Relaxed structures: In2NP

Films of In2NP with (11-20) faces were cut to different thicknesses. Each has the bulk's composition, and bare surfaces. Indices refer to the conventional cell of the ordered crystal (P3m1). The in-plane lattice was held at the bulk's, and all atoms relaxed.

The (11-20) surface of In2NP (P3m1), 5.8 Å film, relaxed in PBE (GPAW):
12
Lattice="6.4428 0 0 0 6.6996 0 0 0 16.8795" pbc="T T F"
P 5.621 5.81 6.083
N 2.311 3.387 6.737
In 0.241 3.616 6.667
In 3.279 5.249 6.866
In 2.897 2.116 8.44
P 5.527 2.181 8.44
In 0.131 6.554 8.44
N 2.367 6.619 8.44
In 3.279 5.249 10.014
N 2.311 3.387 10.143
In 0.241 3.616 10.212
P 5.621 5.81 10.796

The (11-20) surface of In2NP (P3m1), 7.8 Å film, relaxed in PBE (GPAW):
16
Lattice="6.4428 0 0 0 6.6996 0 0 0 18.8193" pbc="T T F"
P 5.615 5.741 5.937
In 0.236 3.651 6.801
N 2.303 3.479 6.967
In 3.367 5.295 7.008
In 0.175 6.609 8.181
N 2.369 6.651 8.411
In 2.928 2.123 8.488
P 5.558 2.183 8.513
In 2.928 5.473 10.331
P 5.558 5.532 10.306
N 2.369 3.301 10.408
In 0.175 3.259 10.638
In 3.367 1.945 11.811
N 2.303 0.129 11.852
In 0.236 0.301 12.019
P 5.615 2.391 12.882
